Relaxed structures: NiIn6Bi2

One point defect at a time was put into NiIn6Bi2: In vacancy (1-fold site); Bi interstitial. The perfect cell has 27 atoms. Its lattice was held, and the atoms relaxed.

NiIn6Bi2 (P31m), relaxed in PBEsol:
{"group": "P31m", "cell": {"a": 7.946, "c": 4.118}, "sites": [["Bi", "2b", "1/3", "2/3", 0.4983], ["In", "3c", 0, 0.2292, 0.5009], ["In", "3c", 0, 0.6483, 0.0001], ["Ni", "1a", 0, 0, 0.0002]]}

A neutral Bi interstitial in NiIn6Bi2 (P31m), 27-atom cell, relaxed in PBEsol (doubtful: the cell, or its vacuum, may be too small for this result):
28
Lattice="7.9458 0 4.1185 -3.9729 6.8813 4.1185 -3.9729 -6.8813 4.1185" pbc="T T T"
In 0.116 1.318 2.288
Bi -0.223 -2.097 3.056
Ni -3.381 -6.077 3.784
In -2.624 -0.105 3.835
In 2.382 0.003 3.998
In -2.484 -3.632 4.355
In 6.567 -0.746 4.579
Ni -0.177 0.137 4.627
In -1.244 2.534 4.889
In -1.865 5.948 5.206
Bi 3.994 -2.246 5.431
Bi 4.391 1.711 5.661
Bi -0.144 -4.929 6.122
In 0.787 -1.904 6.066
Bi 0.708 4.462 6.401
In 1.26 1.35 6.549
In -1.734 -0.062 6.763
Bi -3.842 -2.391 6.925
In -4.56 0.953 7.159
In 2.596 -4.286 7.785
In -1.924 2.801 7.929
Ni 0.344 -0.489 8.281
In -1.011 -2.775 8.445
In 2.785 -1.305 8.351
Bi 3.768 3.033 8.437
In 1.057 1.705 9.562
In -1.584 0.194 9.923
In 0.923 -1.559 10.686

A neutral Bi interstitial in NiIn6Bi2 (P31m), 27-atom cell, relaxed in r2SCAN (doubtful: the cell, or its vacuum, may be too small for this result):
28
Lattice="7.9623 0 4.2316 -3.9811 6.8955 4.2316 -3.9811 -6.8955 4.2316" pbc="T T T"
In -0.087 1.253 2.345
Bi -0.464 -2.06 3.198
Ni -3.371 -6.129 3.862
In -2.757 0.004 4.105
In 2.297 0.097 4.076
Bi -4.064 3.089 4.348
In -2.5 -3.752 4.635
In 6.62 -0.877 4.641
Ni -0.259 0.15 4.759
In -1.179 2.579 5.063
Bi 3.894 -2.276 5.382
In -1.923 5.994 5.451
Bi 4.382 1.682 5.835
In 0.728 -1.85 6.196
Bi 0.017 -4.925 6.294
Bi 0.765 4.49 6.512
In 1.255 1.337 6.732
In -1.725 0.017 7.021
Bi -3.764 -2.435 7.137
In -4.606 0.915 7.46
In 2.629 -4.376 8.016
In -2.104 2.91 8.022
In 2.804 -1.475 8.451
Ni 0.407 -0.477 8.503
In -0.919 -2.758 8.703
In 1.171 1.736 9.8
In -1.441 0.181 10.231
In 1.123 -1.513 10.951
